Relaxed structures from a DFT study of Pd on Hf's site in HfO2 (P21/c)

They can include metastable forms and reference structures, such as a clean host or a free molecule. Learned potentials proposed many of the starting structures, and made any amorphous part.

A periodic cell (Hf47O96Pd, charge -4), relaxed in r2SCAN:
144
Lattice="-4.249 10.3634 -5.2171 -4.249 -10.3634 -5.2171 -6.8419 0 10.4537" pbc="T T T"
Pd -7.013 1.032 -8.188
O -8.827 -1.478 -7.638
O -6.865 -4.35 -7.026
Hf -10.187 -0.202 -6.757
Hf -8.039 -2.82 -6.318
O -7.156 0.541 -6.188
Hf -8.068 2.36 -6.244
O -6.244 -1.891 -6.039
O -6.312 3.443 -5.994
O -4.596 -8.984 -5.479
O -4.473 -3.947 -5.324
O -4.485 1.267 -5.328
O -4.494 6.389 -5.332
O -9.659 1.242 -5.218
O -9.114 -1.283 -5.065
O -7.299 -3.467 -4.374
O -7.29 6.93 -4.397
Hf -5.497 -7.642 -4.107
Hf -10.67 -2.367 -4.133
Hf -5.565 -2.391 -4.129
O -7.414 1.945 -4.145
Hf -5.588 2.799 -4.108
Hf -5.518 8.047 -4.124
Hf -8.438 -4.989 -3.689
Hf -3.349 -4.981 -3.694
Hf -8.432 0.24 -3.724
Hf -3.351 0.207 -3.695
Hf -8.443 5.415 -3.696
Hf -3.349 5.384 -3.712
O -6.735 -6.073 -3.412
O -11.842 -0.874 -3.416
O -6.718 -0.844 -3.447
O -6.699 4.396 -3.432
O -10.023 -3.855 -2.729
O -4.914 -3.843 -2.721
O -10.037 1.34 -2.68
O -4.932 1.312 -2.726
O -4.905 6.453 -2.744
O -5.242 -8.879 -2.518
O -4.404 -6.457 -2.494
O -9.544 -1.335 -2.481
O -4.441 -1.341 -2.48
O -4.442 3.808 -2.492
O -9.534 3.853 -2.485
O -12.812 0.867 -1.856
O -7.723 -4.334 -1.791
O -2.596 -4.308 -1.792
O -7.746 0.803 -1.753
O -2.62 0.866 -1.814
O -7.722 6.04 -1.784
Hf -5.992 -5.42 -1.537
Hf -11.116 -0.222 -1.51
Hf -6.001 -0.222 -1.52
Hf -5.987 4.968 -1.534
Hf -8.9 -2.817 -1.086
Hf -3.766 -2.803 -1.07
Hf -8.893 2.352 -1.084
Hf -3.757 2.364 -1.075
Hf -8.875 7.562 -1.069
O -7.177 -6.915 -0.8
O -7.164 -1.755 -0.826
O -12.276 -1.737 -0.806
O -2.147 -1.654 -0.788
O -7.163 3.435 -0.835
O -2.094 3.491 -0.792
O -7.187 8.64 -0.785
O -10.431 -3.963 -0.125
O -5.35 -3.923 -0.117
O -10.442 1.24 -0.105
O -5.355 1.254 -0.124
O -10.458 6.438 -0.1
O -5.348 6.425 -0.123
O -9.978 -6.452 0.125
O -4.894 -6.41 0.121
O -9.964 -1.271 0.127
O -4.887 -1.248 0.125
O -9.958 3.922 0.129
O -4.872 3.924 0.118
O -13.148 1.765 0.585
O -8.162 -8.617 0.821
O -13.254 -3.503 0.8
O -8.151 -3.456 0.812
O -8.145 1.718 0.814
O -3.058 1.728 0.816
O -8.148 6.893 0.819
Hf -6.425 -7.564 1.107
Hf -11.547 -2.367 1.117
Hf -6.428 -2.381 1.084
Hf -11.566 2.795 1.077
Hf -6.435 2.798 1.077
Hf -9.329 -4.965 1.534
Hf -4.201 0.215 1.538
Hf -9.335 5.398 1.549
Hf -9.336 0.199 1.554
O -7.598 -6.026 1.792
O -7.585 -0.866 1.797
O -2.514 -0.853 1.8
O -12.694 4.343 1.805
O -7.605 4.307 1.794
O -12.608 -0.989 1.902
O -10.897 -3.859 2.511
O -5.766 -3.842 2.49
O -10.814 1.349 2.507
O -5.795 1.338 2.479
O -10.895 6.531 2.516
O -10.415 -6.511 2.718
O -5.297 -1.352 2.725
O -5.3 3.837 2.728
O -10.38 9.042 2.691
O -10.298 -1.341 2.771
O -10.4 3.864 2.767
O -8.571 -4.286 3.413
O -8.541 0.873 3.431
O -8.578 6.039 3.418
O -3.546 0.801 3.459
Hf -11.987 -5.419 3.723
Hf -6.855 -5.391 3.699
Hf -12.133 -0.236 3.702
Hf -6.852 -0.225 3.692
Hf -11.98 4.941 3.726
Hf -6.873 4.959 3.695
Hf -9.775 -8.022 4.116
Hf -9.767 -2.793 4.148
Hf -9.773 2.349 4.142
Hf -4.631 2.359 4.131
Hf -9.785 7.59 4.169
O -8.016 -6.865 4.361
O -8.024 -1.721 4.432
O -8.038 3.45 4.418
O -6.202 1.247 5.089
O -10.923 8.987 5.207
O -10.819 -6.432 5.343
O -5.719 -1.263 5.325
O -10.842 -1.269 5.383
O -10.827 3.902 5.357
O -9.01 -3.451 6.049
O -9 1.695 6.027
Hf -7.298 -2.364 6.322
Hf -7.294 2.799 6.304
Hf -5.065 0.21 6.728
O -8.477 4.278 7.04
O -8.471 -0.878 7.051
O -6.628 1.318 7.668
Hf -7.695 -0.212 8.972

A periodic cell (Hf47O96Pd, charge -3, atomic moments summing to 1 μB), relaxed in r2SCAN:
144
Lattice="-4.249 10.3634 -5.2171 -4.249 -10.3634 -5.2171 -6.8419 0 10.4537" pbc="T T T"
O -8.841 -1.496 -7.646
O -6.857 -4.325 -7.036
Hf -10.19 -0.2 -6.783
O -6.86 0.864 -6.798
Hf -8.049 -2.825 -6.32
Hf -8.048 2.323 -6.329
O -6.316 -1.773 -6.036
O -6.312 3.468 -6.025
O -4.66 -8.988 -5.451
O -4.484 -3.918 -5.34
O -9.608 1.232 -5.26
O -4.466 1.255 -5.32
O -4.489 6.363 -5.332
O -9.101 -1.262 -5.074
O -7.292 -3.474 -4.395
O -7.308 6.893 -4.408
O -7.333 1.777 -4.332
Hf -5.525 -7.618 -4.097
Hf -10.669 -2.363 -4.136
Hf -5.575 -2.376 -4.147
Hf -5.584 2.789 -4.141
Hf -5.581 7.993 -4.107
Hf -8.444 -4.982 -3.688
Hf -3.342 -4.959 -3.7
Hf -8.469 0.223 -3.684
Hf -3.361 0.209 -3.705
Hf -8.464 5.389 -3.697
Hf -3.347 5.377 -3.709
O -6.738 -6.069 -3.402
O -11.845 -0.87 -3.402
O -6.745 -0.863 -3.425
O -6.745 4.316 -3.415
O -10.021 -3.857 -2.726
O -4.923 -3.844 -2.732
O -10.031 1.335 -2.688
O -4.937 1.314 -2.729
O -4.927 6.426 -2.749
O -5.132 -8.904 -2.562
O -4.38 -6.478 -2.501
O -9.545 -1.342 -2.479
O -4.45 -1.34 -2.499
O -9.539 3.84 -2.487
O -4.441 3.811 -2.497
O -7.716 -4.331 -1.793
O -2.605 -4.295 -1.799
O -7.734 0.842 -1.769
O -12.776 0.91 -1.82
O -2.63 0.864 -1.82
O -7.721 6.04 -1.792
Hf -5.986 -5.422 -1.533
Hf -11.118 -0.23 -1.504
Hf -6.006 -0.222 -1.524
Hf -5.996 4.952 -1.532
Hf -8.896 -2.825 -1.085
Hf -3.792 -2.806 -1.084
Hf -8.903 2.361 -1.067
Hf -3.767 2.367 -1.078
Hf -8.872 7.566 -1.073
O -7.174 -6.914 -0.8
O -12.261 -1.77 -0.828
O -7.178 -1.743 -0.815
O -2.169 -1.669 -0.794
O -7.177 3.439 -0.812
O -2.105 3.493 -0.795
O -7.183 8.648 -0.784
O -10.437 -3.962 -0.118
O -5.367 -3.932 -0.119
O -10.469 1.249 -0.087
O -5.362 1.252 -0.121
O -10.456 6.449 -0.104
O -5.355 6.428 -0.121
O -9.971 -6.457 0.139
O -4.88 -6.433 0.119
O -9.961 -1.269 0.119
O -4.894 -1.256 0.12
O -9.938 3.945 0.118
O -4.878 3.924 0.119
O -8.143 -8.637 0.81
O -13.261 -3.48 0.811
O -8.156 -3.465 0.816
Pd -14.185 0.139 0.843
O -8.16 1.718 0.824
O -3.071 1.736 0.822
O -8.143 6.901 0.821
O -13.286 2.013 0.896
Hf -6.42 -7.565 1.093
Hf -11.53 -2.386 1.103
Hf -6.44 -2.38 1.086
Hf -11.538 2.838 1.105
Hf -6.438 2.796 1.083
Hf -9.324 -4.981 1.544
Hf -4.215 0.217 1.53
Hf -9.319 5.401 1.542
Hf -9.35 0.199 1.553
O -7.593 -6.041 1.8
O -12.562 -0.886 1.814
O -7.599 -0.864 1.798
O -2.535 -0.868 1.797
O -7.599 4.306 1.802
O -12.654 4.426 1.792
O -10.892 -3.866 2.507
O -5.772 -3.848 2.49
O -5.8 1.333 2.49
O -10.883 1.351 2.52
O -10.874 6.539 2.511
O -10.314 -1.356 2.744
O -5.307 -1.349 2.728
O -5.293 3.833 2.734
O -10.379 9.039 2.707
O -10.404 -6.534 2.753
O -10.393 3.857 2.754
O -8.571 -4.301 3.423
O -3.52 0.823 3.436
O -8.57 0.866 3.427
O -8.574 6.015 3.427
Hf -11.984 -5.421 3.724
Hf -6.848 -5.387 3.698
Hf -12.083 -0.206 3.664
Hf -6.859 -0.22 3.696
Hf -6.862 4.944 3.705
Hf -11.986 4.955 3.717
Hf -9.763 -2.794 4.144
Hf -4.63 2.353 4.136
Hf -9.77 7.548 4.144
Hf -9.733 -8.008 4.216
Hf -9.764 2.357 4.155
O -7.996 -6.879 4.389
O -8.025 -1.718 4.426
O -8.027 3.441 4.427
O -6.202 1.248 5.102
O -10.982 8.89 5.206
O -10.852 -6.403 5.346
O -5.717 -1.253 5.334
O -10.854 -1.262 5.351
O -10.823 3.887 5.357
O -9.017 -3.43 6.042
O -8.993 1.695 6.037
Hf -7.288 -2.364 6.315
Hf -7.281 2.787 6.329
Hf -5.067 0.22 6.753
O -8.473 -0.876 7.045
O -8.465 4.284 7.04
O -6.624 1.305 7.7
Hf -7.728 -0.225 8.94

A periodic cell (Hf47O96Pd, charge -1, atomic moments summing to 1 μB), relaxed in r2SCAN:
144
Lattice="-4.249 10.3634 -5.2171 -4.249 -10.3634 -5.2171 -6.8419 0 10.4537" pbc="T T T"
Pd -7.515 0.089 -8.669
O -9.167 1.289 -7.954
O -8.78 -1.451 -7.635
O -6.853 -4.305 -7.031
O -6.806 0.9 -6.98
Hf -10.256 -0.229 -6.74
Hf -8.037 -2.836 -6.285
Hf -8.048 2.38 -6.321
O -6.322 -1.713 -6.019
O -6.322 3.466 -6.026
O -4.632 -8.942 -5.515
O -4.49 -3.905 -5.342
O -9.604 1.259 -5.339
O -4.483 1.259 -5.335
O -4.485 6.455 -5.334
O -9.125 -1.258 -5.069
O -7.287 -3.466 -4.389
O -7.296 1.717 -4.423
O -7.29 6.906 -4.407
Hf -5.534 -7.602 -4.161
Hf -10.688 -2.378 -4.117
Hf -5.573 -2.372 -4.132
Hf -5.582 2.807 -4.137
Hf -5.56 8.017 -4.119
Hf -8.454 -4.982 -3.681
Hf -3.353 -4.958 -3.698
Hf -8.471 0.216 -3.689
Hf -3.349 0.223 -3.688
Hf -8.465 5.405 -3.695
Hf -3.352 5.398 -3.695
O -6.745 -6.064 -3.407
O -11.856 -0.876 -3.4
O -6.751 -0.867 -3.412
O -6.761 4.304 -3.412
O -10.031 -3.852 -2.711
O -4.921 -3.849 -2.726
O -10.037 1.335 -2.722
O -4.942 1.332 -2.733
O -4.926 6.469 -2.729
O -4.432 -6.527 -2.497
O -9.55 -1.338 -2.474
O -4.441 -1.335 -2.491
O -9.548 3.844 -2.488
O -4.447 3.84 -2.498
O -7.723 -4.321 -1.79
O -2.612 -4.307 -1.797
O -12.828 0.862 -1.806
O -7.731 0.867 -1.795
O -2.64 0.873 -1.813
O -7.729 6.048 -1.797
Hf -6.004 -5.404 -1.532
Hf -11.123 -0.22 -1.508
Hf -6.009 -0.214 -1.522
Hf -6.009 4.962 -1.525
Hf -8.895 -2.81 -1.076
Hf -3.774 -2.801 -1.075
Hf -8.905 2.376 -1.075
Hf -3.788 2.381 -1.079
Hf -8.902 7.552 -1.069
O -7.181 -6.901 -0.798
O -12.28 -1.734 -0.792
O -7.179 -1.727 -0.803
O -2.07 -1.706 -0.797
O -7.187 3.459 -0.8
O -2.117 3.512 -0.797
O -7.193 8.639 -0.783
O -10.463 -3.934 -0.106
O -5.353 -3.924 -0.114
O -10.461 1.25 -0.108
O -5.367 1.257 -0.116
O -10.472 6.439 -0.099
O -5.355 6.429 -0.106
O -9.979 -6.439 0.126
O -4.868 -6.437 0.112
O -9.971 -1.262 0.13
O -4.875 -1.253 0.12
O -9.977 3.927 0.126
O -4.886 3.928 0.124
O -8.149 -8.641 0.805
O -8.157 -3.463 0.818
O -13.271 -3.448 0.83
O -8.157 1.72 0.814
O -3.053 1.723 0.803
O -13.286 1.776 0.806
O -8.159 6.896 0.821
Hf -6.435 -7.553 1.087
Hf -11.534 -2.397 1.087
Hf -6.438 -2.375 1.091
Hf -11.595 2.791 1.094
Hf -6.444 2.809 1.089
Hf -9.329 -4.977 1.541
Hf -9.331 0.218 1.533
Hf -4.219 0.222 1.525
Hf -9.345 5.397 1.542
O -7.608 -6.052 1.812
O -12.626 -0.872 1.833
O -7.609 -0.867 1.807
O -2.527 -0.878 1.817
O -12.717 4.344 1.822
O -7.62 4.314 1.815
O -10.889 -3.854 2.507
O -5.785 -3.845 2.498
O -10.885 1.331 2.514
O -5.789 1.337 2.491
O -10.903 6.528 2.512
O -10.421 -6.525 2.738
O -10.384 -1.343 2.745
O -5.305 -1.338 2.735
O -5.308 3.846 2.732
O -10.412 9.036 2.749
O -10.418 3.855 2.752
O -8.581 -4.316 3.428
O -8.584 0.87 3.427
O -3.48 0.871 3.417
O -8.596 6.057 3.436
Hf -11.982 -5.408 3.716
Hf -6.862 -5.404 3.711
Hf -11.941 -0.235 3.725
Hf -6.867 -0.217 3.7
Hf -11.983 4.974 3.713
Hf -6.878 4.968 3.701
Hf -9.75 -2.815 4.147
Hf -9.761 2.379 4.144
Hf -4.648 2.373 4.133
Hf -9.766 -8.027 4.176
Hf -9.77 7.584 4.162
O -8.038 -6.889 4.419
O -8.04 -1.719 4.428
O -8.041 3.458 4.42
O -6.209 1.257 5.088
O -10.855 -6.397 5.349
O -5.735 -1.257 5.348
O -10.839 -1.256 5.35
O -10.853 3.93 5.352
O -10.871 9.173 5.375
O -9.02 -3.452 6.041
O -9.018 1.727 6.036
Hf -7.305 -2.359 6.33
Hf -7.294 2.804 6.316
Hf -5.074 0.218 6.743
O -8.479 -0.861 7.039
O -8.477 4.307 7.033
O -6.629 1.315 7.67
Hf -7.725 -0.173 8.957

A periodic cell (Hf23O48Pd), relaxed in HSE06:
72
Lattice="5.9776 -5.1817 -5.2301 5.9776 5.1817 -5.2301 3.3847 0 10.4407" pbc="T T T"
O 8.478 0.88 -7.021
Hf 10.17 -0.238 -6.744
Hf 7.259 -2.851 -6.316
Hf 7.305 2.405 -6.315
O 8.987 -1.752 -5.991
O 10.838 1.256 -5.378
O 11.297 -1.28 -5.121
O 6.21 -1.208 -5.117
O 6.224 4.083 -5.057
O 7.945 -3.563 -4.386
O 8.033 1.743 -4.418
Hf 9.77 2.784 -4.166
Hf 9.7 -2.425 -4.13
Hf 6.861 0.231 -3.705
Hf 11.98 0.194 -3.726
O 8.566 -0.883 -3.422
O 5.346 -3.915 -2.787
O 10.399 1.319 -2.76
O 5.307 1.369 -2.723
O 10.882 -1.351 -2.517
O 5.779 -1.343 -2.51
O 5.866 3.866 -2.491
O 12.701 0.872 -1.857
O 7.649 -4.304 -1.816
O 2.504 0.871 -1.823
O 7.612 0.861 -1.809
Hf 4.209 -0.214 -1.541
Hf 9.335 -0.219 -1.54
Hf 14.457 -0.159 -1.534
Hf 6.422 -2.786 -1.114
Hf 6.454 2.358 -1.064
O 3.056 -1.725 -0.807
O 8.157 -1.734 -0.826
O 8.161 3.471 -0.803
O 4.87 1.239 -0.109
O 9.982 1.256 -0.131
O 5.369 -1.274 0.1
O 10.468 -1.255 0.105
O 7.185 -3.49 0.751
O 7.196 1.707 0.794
O 12.295 1.702 0.787
Hf 8.899 -2.383 1.065
Hf 8.904 2.817 1.094
Hf 6.008 0.209 1.514
Hf 11.115 0.212 1.52
O 2.663 -0.86 1.816
O 7.717 -0.89 1.803
O 12.825 -0.899 1.845
Pd 0.977 0.107 1.786
O 7.712 4.302 1.801
O 9.578 -3.868 2.419
O 4.443 1.315 2.492
O 9.564 1.332 2.484
O 4.92 -1.349 2.716
O 10.02 -1.348 2.719
O 10.032 3.851 2.729
O 6.765 0.897 3.383
Hf 3.416 -0.237 3.719
Hf 8.466 -0.21 3.692
Hf 5.584 -2.82 4.134
Hf 5.601 2.388 4.123
O 7.234 -1.654 4.429
O 7.312 3.496 4.422
O 8.959 -3.74 4.896
O 4.033 1.259 5.075
O 9.123 1.312 5.091
O 4.492 -1.259 5.341
O 6.35 1.731 6.001
Hf 8.065 -2.406 6.264
Hf 8.069 2.861 6.285
Hf 5.184 0.223 6.724
O 6.87 -0.882 7.026

A periodic cell (Hf23O48Pd, charge -1, net moment 1 μB), relaxed in HSE06:
72
Lattice="5.9776 -5.1817 -5.2301 5.9776 5.1817 -5.2301 3.3847 0 10.4407" pbc="T T T"
O 8.463 0.89 -7.031
Hf 10.186 -0.227 -6.765
Hf 7.297 -2.841 -6.298
Hf 7.292 2.411 -6.306
O 9.009 -1.707 -6.029
O 10.846 1.256 -5.367
O 11.321 -1.261 -5.101
O 6.21 -1.21 -5.118
O 6.207 4.019 -5.08
O 8.012 -3.42 -4.445
O 8.034 1.745 -4.415
Hf 9.706 -2.4 -4.152
Hf 9.775 2.79 -4.166
Hf 6.867 0.224 -3.712
Hf 11.979 0.2 -3.715
O 8.593 -0.848 -3.421
O 5.323 -3.909 -2.764
O 5.3 1.292 -2.746
O 10.404 1.331 -2.75
O 5.796 -1.363 -2.516
O 10.893 -1.332 -2.495
O 5.701 3.739 -2.432
O 7.665 -4.296 -1.792
O 2.516 0.866 -1.83
O 7.608 0.861 -1.806
O 12.707 0.87 -1.84
Hf 4.218 -0.229 -1.551
Hf 9.333 -0.216 -1.533
Hf 14.465 -0.171 -1.52
Hf 6.431 -2.81 -1.12
Hf 6.429 2.349 -1.073
O 3.056 -1.732 -0.81
O 8.157 -1.729 -0.821
O 8.149 3.466 -0.813
O 4.871 1.239 -0.121
O 9.978 1.26 -0.128
O 5.372 -1.269 0.094
O 10.461 -1.254 0.111
O 7.181 -3.474 0.775
O 7.186 1.715 0.811
O 12.291 1.713 0.787
Hf 8.902 -2.382 1.073
Hf 8.894 2.82 1.086
Hf 6.004 0.212 1.517
Hf 11.109 0.221 1.524
O 2.692 -0.866 1.81
O 7.72 -0.881 1.801
O 12.805 -0.876 1.804
Pd 0.985 0.09 1.773
O 7.72 4.311 1.804
O 9.581 -3.87 2.422
O 4.45 1.328 2.487
O 9.544 1.344 2.486
O 4.947 -1.345 2.718
O 10.017 -1.339 2.72
O 10.038 3.853 2.719
O 6.76 0.889 3.394
Hf 3.399 -0.234 3.702
Hf 8.467 -0.213 3.696
Hf 5.587 -2.816 4.136
Hf 5.594 2.388 4.125
O 7.244 -1.664 4.425
O 7.298 3.491 4.419
O 8.977 -3.754 4.905
O 4.03 1.258 5.078
O 9.12 1.296 5.09
O 4.485 -1.257 5.333
O 6.341 1.725 6.006
Hf 8.079 -2.426 6.27
Hf 8.057 2.849 6.303
Hf 5.179 0.216 6.725
O 6.87 -0.9 7.022

A periodic cell (Hf23O48Pd, charge -2), relaxed in HSE06:
72
Lattice="5.9776 -5.1817 -5.2301 5.9776 5.1817 -5.2301 3.3847 0 10.4407" pbc="T T T"
O 8.434 0.804 -7.023
Hf 10.27 -0.19 -6.807
Hf 7.365 -2.785 -6.309
Hf 7.311 2.346 -6.329
O 9.052 -1.695 -6.046
O 10.852 1.241 -5.285
O 6.16 3.785 -5.176
O 6.227 -1.273 -5.127
O 11.38 -1.242 -5.101
O 8.042 -3.27 -4.365
O 8.036 1.751 -4.415
Hf 9.794 -2.337 -4.155
Hf 9.778 2.815 -4.156
Hf 4.697 -2.435 -4.103
Hf 6.882 0.199 -3.726
Hf 11.985 0.236 -3.695
O 8.65 -0.801 -3.44
O 5.31 1.261 -2.764
O 10.419 1.352 -2.71
O 5.109 -3.728 -2.586
O 5.848 -1.323 -2.527
O 10.913 -1.321 -2.493
O 5.649 3.699 -2.44
O 2.559 0.894 -1.839
O 7.609 0.858 -1.813
O 12.729 0.854 -1.795
O 7.603 -4.312 -1.611
Hf 4.245 -0.24 -1.554
Hf 14.448 -0.244 -1.554
Hf 9.328 -0.213 -1.527
Hf 6.427 -2.844 -1.115
Hf 6.426 2.363 -1.106
O 3.07 -1.765 -0.852
O 8.178 3.41 -0.852
O 8.17 -1.718 -0.817
O 4.869 1.256 -0.13
O 9.978 1.254 -0.12
O 10.472 -1.258 0.109
O 5.36 -1.243 0.091
Pd 1.192 0.168 0.787
O 7.173 1.731 0.821
O 12.279 1.732 0.8
O 7.146 -3.396 0.876
Hf 8.896 -2.386 1.072
Hf 8.904 2.802 1.055
Hf 5.996 0.207 1.522
Hf 11.122 0.214 1.516
O 2.702 -0.784 1.703
O 12.822 -0.862 1.758
O 7.742 -0.847 1.784
O 7.746 4.327 1.778
O 9.579 -3.867 2.47
O 9.537 1.339 2.478
O 4.454 1.361 2.487
O 10.03 -1.352 2.715
O 4.941 -1.339 2.702
O 10.057 3.838 2.697
O 6.743 0.848 3.42
Hf 3.255 -0.178 3.634
Hf 8.465 -0.239 3.694
Hf 5.573 -2.79 4.134
Hf 5.573 2.364 4.134
O 7.308 -1.75 4.394
O 7.269 3.456 4.396
O 9.109 -3.93 5.055
O 9.127 1.212 5.087
O 4.014 1.253 5.102
O 4.491 -1.259 5.322
O 6.324 1.707 6.013
Hf 8.044 2.81 6.332
Hf 5.154 0.203 6.727
O 6.881 -0.895 7.008

A periodic cell (Hf23O48Pd, charge -3, net moment 1 μB), relaxed in HSE06:
72
Lattice="5.9776 -5.1817 -5.2301 5.9776 5.1817 -5.2301 3.3847 0 10.4407" pbc="T T T"
O 8.433 0.794 -7.018
Hf 10.274 -0.198 -6.81
Hf 7.356 -2.822 -6.259
Hf 7.311 2.357 -6.329
O 9.063 -1.699 -6.068
O 10.87 1.223 -5.29
O 6.093 3.721 -5.267
O 6.229 -1.259 -5.124
O 11.39 -1.246 -5.108
O 8.032 -3.183 -4.354
O 8.032 1.758 -4.418
Hf 9.78 -2.334 -4.164
Hf 4.707 -2.447 -4.113
Hf 9.795 2.806 -4.15
Hf 6.881 0.203 -3.73
Hf 11.987 0.23 -3.696
O 8.664 -0.764 -3.447
O 5.312 1.261 -2.766
O 10.413 1.351 -2.708
O 5.109 -3.727 -2.581
O 5.858 -1.323 -2.525
O 10.904 -1.32 -2.495
O 5.651 3.693 -2.452
O 2.572 0.898 -1.849
O 7.606 0.858 -1.804
O 12.71 0.854 -1.804
O 7.615 -4.325 -1.585
Hf 4.245 -0.245 -1.558
Hf 9.325 -0.21 -1.527
Hf 14.461 -0.223 -1.537
Hf 6.434 -2.855 -1.12
Hf 6.418 2.365 -1.105
O 3.084 -1.775 -0.855
O 8.176 -1.725 -0.822
O 8.17 3.403 -0.832
O 4.869 1.25 -0.13
O 9.973 1.254 -0.117
O 10.466 -1.253 0.114
O 5.371 -1.249 0.089
Pd 1.172 0.133 0.807
O 7.173 1.732 0.824
O 12.262 1.743 0.815
O 7.148 -3.392 0.886
Hf 8.907 -2.393 1.077
Hf 8.902 2.806 1.062
Hf 5.999 0.202 1.524
Hf 11.121 0.211 1.526
O 12.825 -0.854 1.75
O 2.783 -0.871 1.795
O 7.758 -0.84 1.775
O 7.746 4.328 1.788
O 9.585 -3.885 2.458
O 9.539 1.343 2.482
O 4.455 1.354 2.484
O 10.027 -1.368 2.721
O 5.031 -1.347 2.717
O 10.073 3.84 2.678
O 6.761 0.871 3.406
Hf 3.265 -0.201 3.639
Hf 8.472 -0.244 3.697
Hf 5.582 -2.791 4.138
Hf 5.568 2.365 4.128
O 7.275 -1.701 4.413
O 7.211 3.498 4.397
O 8.962 -3.821 4.975
O 9.123 1.194 5.09
O 4.024 1.26 5.107
O 4.48 -1.255 5.317
O 6.332 1.702 5.999
Hf 8.039 2.812 6.311
Hf 5.16 0.202 6.725
O 6.884 -0.892 7.009

A periodic cell (Hf23O48Pd, charge -4), relaxed in HSE06:
72
Lattice="5.9776 -5.1817 -5.2301 5.9776 5.1817 -5.2301 3.3847 0 10.4407" pbc="T T T"
O 8.413 0.813 -7.028
Hf 10.257 -0.202 -6.795
Hf 7.317 -2.842 -6.37
Hf 7.298 2.401 -6.311
O 9.031 -1.678 -6.099
O 10.824 1.207 -5.262
O 6.149 3.819 -5.271
O 6.263 -1.267 -5.136
O 11.351 -1.293 -5.1
O 8.178 -3.456 -4.691
O 8.034 1.726 -4.422
Hf 9.745 -2.38 -4.199
Hf 4.738 -2.468 -4.144
Hf 9.777 2.806 -4.129
Hf 6.872 0.191 -3.732
Hf 12.019 0.226 -3.736
O 8.619 -0.853 -3.445
Pd 7.466 -4.137 -3.007
O 5.319 1.287 -2.785
O 10.4 1.33 -2.702
O 4.995 -3.696 -2.551
O 5.823 -1.301 -2.524
O 10.908 -1.313 -2.505
O 5.654 3.711 -2.451
O 2.543 0.867 -1.919
O 7.602 0.816 -1.807
O 12.704 0.814 -1.799
Hf 4.23 -0.242 -1.582
Hf 9.344 -0.228 -1.54
Hf 14.494 -0.213 -1.527
Hf 6.427 2.359 -1.121
O 7.348 -4.636 -1.022
Hf 6.402 -2.826 -1.049
O 8.234 3.288 -0.856
O 8.171 -1.756 -0.813
O 3.061 -1.74 -0.832
O 4.897 1.23 -0.171
O 9.992 1.238 -0.116
O 10.473 -1.251 0.092
O 5.346 -1.245 0.083
O 7.165 1.749 0.827
O 12.287 1.741 0.781
O 7.065 -3.241 1.039
Hf 8.891 -2.372 1.072
Hf 8.912 2.795 1.06
Hf 6.009 0.203 1.518
Hf 11.134 0.228 1.518
O 12.833 -0.842 1.73
O 7.774 4.346 1.747
O 7.8 -0.771 1.751
O 2.736 -0.97 1.874
O 9.589 -3.874 2.407
O 4.526 1.352 2.456
O 9.54 1.361 2.483
O 5.056 -1.344 2.718
O 10.026 -1.346 2.681
O 10.087 3.857 2.656
O 6.782 0.87 3.416
Hf 3.224 -0.237 3.666
Hf 8.483 -0.223 3.687
Hf 5.6 -2.809 4.107
Hf 5.584 2.375 4.107
O 7.302 -1.711 4.372
O 7.244 3.496 4.371
O 9.026 -3.812 4.925
O 9.122 1.213 5.088
O 4.021 1.272 5.065
O 4.492 -1.264 5.303
O 6.349 1.729 5.982
Hf 8.094 2.864 6.277
Hf 5.186 0.205 6.668
O 6.898 -0.897 6.961

A periodic cell (Hf23O48Pd), relaxed in DD-RSH-CAM:
72
Lattice="5.9776 -5.1817 -5.2301 5.9776 5.1817 -5.2301 3.3847 0 10.4407" pbc="T T T"
O 8.488 0.888 -7.037
Hf 10.171 -0.235 -6.741
Hf 7.258 -2.85 -6.312
Hf 7.314 2.406 -6.316
O 8.98 -1.746 -5.973
O 10.848 1.261 -5.382
O 11.287 -1.284 -5.116
O 6.199 -1.205 -5.112
O 6.209 4.079 -5.059
O 7.942 -3.583 -4.383
O 8.044 1.728 -4.433
Hf 9.763 2.785 -4.166
Hf 9.696 -2.429 -4.126
Hf 6.865 0.229 -3.704
Hf 11.984 0.192 -3.728
O 8.559 -0.896 -3.406
O 5.364 -3.917 -2.794
O 10.41 1.316 -2.766
O 5.32 1.372 -2.725
O 5.769 -1.339 -2.504
O 10.874 -1.349 -2.511
O 5.868 3.883 -2.485
O 12.707 0.885 -1.872
O 7.642 -4.306 -1.843
O 2.509 0.883 -1.835
O 7.62 0.872 -1.822
Hf 4.204 -0.21 -1.539
Hf 9.332 -0.217 -1.54
Hf 14.455 -0.154 -1.533
Hf 6.425 -2.782 -1.113
Hf 6.462 2.365 -1.066
O 3.052 -1.717 -0.795
O 8.152 -1.727 -0.813
O 8.156 3.484 -0.789
O 4.881 1.245 -0.113
O 9.994 1.256 -0.134
O 5.36 -1.277 0.104
O 10.457 -1.258 0.11
O 7.194 -3.502 0.736
O 7.202 1.697 0.78
O 12.303 1.691 0.773
Hf 8.895 -2.386 1.066
Hf 8.902 2.814 1.09
Hf 6.012 0.208 1.511
Hf 11.119 0.208 1.52
O 2.638 -0.872 1.831
O 7.71 -0.9 1.817
Pd 0.979 0.101 1.781
O 7.706 4.289 1.816
O 12.823 -0.909 1.861
O 9.588 -3.869 2.415
O 4.452 1.31 2.489
O 9.574 1.33 2.479
O 4.907 -1.346 2.718
O 10.01 -1.346 2.724
O 10.022 3.851 2.732
O 6.772 0.907 3.368
Hf 3.411 -0.235 3.716
Hf 8.465 -0.208 3.693
Hf 5.585 -2.819 4.135
Hf 5.603 2.388 4.128
O 7.226 -1.645 4.441
O 7.304 3.509 4.436
O 8.961 -3.732 4.887
O 4.042 1.26 5.071
O 9.134 1.317 5.087
O 4.482 -1.259 5.343
O 6.358 1.722 5.989
Hf 8.066 -2.41 6.261
Hf 8.07 2.862 6.284
Hf 5.188 0.223 6.724
O 6.864 -0.891 7.041
